Relaxed structures: KTe

In KTe, every Te atom was replaced by S or Se. Each began in the structure of KTe, and the atoms and the lattice relaxed within its symmetry.

KTe (P63/mmc), relaxed in LDA (VASP):
{"group": "P6_3/mmc", "cell": {"a": 5.439, "c": 11.73}, "sites": [["K", "2a", 0, 0, 0], ["K", "2c", "1/3", "2/3", 0.25], ["Te", "4f", "1/3", "2/3", 0.6303]]}

KTe (P63/mmc), relaxed in optPBE-vdW (VASP):
{"group": "P6_3/mmc", "cell": {"a": 5.618, "c": 12.385}, "sites": [["K", "2a", 0, 0, 0], ["K", "2c", "1/3", "2/3", 0.25], ["Te", "4f", "1/3", "2/3", 0.6343]]}

KS (P63/mmc), relaxed in HSE06 (our DFT code):
{"group": "P6_3/mmc", "cell": {"a": 5.077, "c": 11.021}, "sites": [["K", "2a", 0, 0, 0], ["K", "2c", "1/3", "2/3", 0.25], ["S", "4f", "1/3", "2/3", 0.6532]]}

KS (P63/mmc), relaxed in optPBE-vdW (VASP):
{"group": "P6_3/mmc", "cell": {"a": 5.091, "c": 10.805}, "sites": [["K", "2a", 0, 0, 0], ["K", "2c", "1/3", "2/3", 0.25], ["S", "4f", "1/3", "2/3", 0.6492]]}

KS (P63/mmc), relaxed in MS2 (GPAW):
{"group": "P6_3/mmc", "cell": {"a": 5.06, "c": 10.908}, "sites": [["K", "2a", 0, 0, 0], ["K", "2c", "1/3", "2/3", 0.25], ["S", "4f", "1/3", "2/3", 0.651]]}

KSe (P63/mmc), relaxed in HSE06 (our DFT code):
{"group": "P6_3/mmc", "cell": {"a": 5.279, "c": 11.562}, "sites": [["K", "2a", 0, 0, 0], ["K", "2c", "1/3", "2/3", 0.25], ["Se", "4f", "1/3", "2/3", 0.6457]]}

KSe (P63/mmc), relaxed in PBEsol (our DFT code):
{"group": "P6_3/mmc", "cell": {"a": 5.216, "c": 11.154}, "sites": [["K", "2a", 0, 0, 0], ["K", "2c", "1/3", "2/3", 0.25], ["Se", "4f", "1/3", "2/3", 0.6413]]}

KSe (P63/mmc), relaxed in LDA (VASP):
{"group": "P6_3/mmc", "cell": {"a": 5.117, "c": 10.833}, "sites": [["K", "2a", 0, 0, 0], ["K", "2c", "1/3", "2/3", 0.25], ["Se", "4f", "1/3", "2/3", 0.6383]]}

KSe (P63/mmc), relaxed in optPBE-vdW (VASP):
{"group": "P6_3/mmc", "cell": {"a": 5.289, "c": 11.408}, "sites": [["K", "2a", 0, 0, 0], ["K", "2c", "1/3", "2/3", 0.25], ["Se", "4f", "1/3", "2/3", 0.6412]]}

KSe (P63/mmc), relaxed in MS2 (GPAW):
{"group": "P6_3/mmc", "cell": {"a": 5.254, "c": 11.454}, "sites": [["K", "2a", 0, 0, 0], ["K", "2c", "1/3", "2/3", 0.25], ["Se", "4f", "1/3", "2/3", 0.6441]]}

KSe (P63/mmc), held on the lattice of KTe, relaxed in HSE06 (our DFT code):
{"group": "P6_3/mmc", "cell": {"a": 5.626, "c": 12.476}, "sites": [["K", "2a", 0, 0, 0], ["K", "2c", "1/3", "2/3", 0.25], ["Se", "4f", "1/3", "2/3", 0.653]]}

KSe (P63/mmc), held on the lattice of KTe, relaxed in PBEsol (our DFT code):
{"group": "P6_3/mmc", "cell": {"a": 5.554, "c": 11.985}, "sites": [["K", "2a", 0, 0, 0], ["K", "2c", "1/3", "2/3", 0.25], ["Se", "4f", "1/3", "2/3", 0.6485]]}

KSe (P63/mmc), held on the lattice of KTe, relaxed in r2SCAN (our DFT code):
{"group": "P6_3/mmc", "cell": {"a": 5.604, "c": 12.385}, "sites": [["K", "2a", 0, 0, 0], ["K", "2c", "1/3", "2/3", 0.25], ["Se", "4f", "1/3", "2/3", 0.6516]]}

KSe (P63/mmc), held on the lattice of KTe, relaxed in optPBE-vdW (VASP):
{"group": "P6_3/mmc", "cell": {"a": 5.618, "c": 12.385}, "sites": [["K", "2a", 0, 0, 0], ["K", "2c", "1/3", "2/3", 0.25], ["Se", "4f", "1/3", "2/3", 0.6493]]}

KSe (P63/mmc), held on the lattice of KTe, relaxed in MS2 (GPAW):
{"group": "P6_3/mmc", "cell": {"a": 5.601, "c": 12.37}, "sites": [["K", "2a", 0, 0, 0], ["K", "2c", "1/3", "2/3", 0.25], ["Se", "4f", "1/3", "2/3", 0.6516]]}
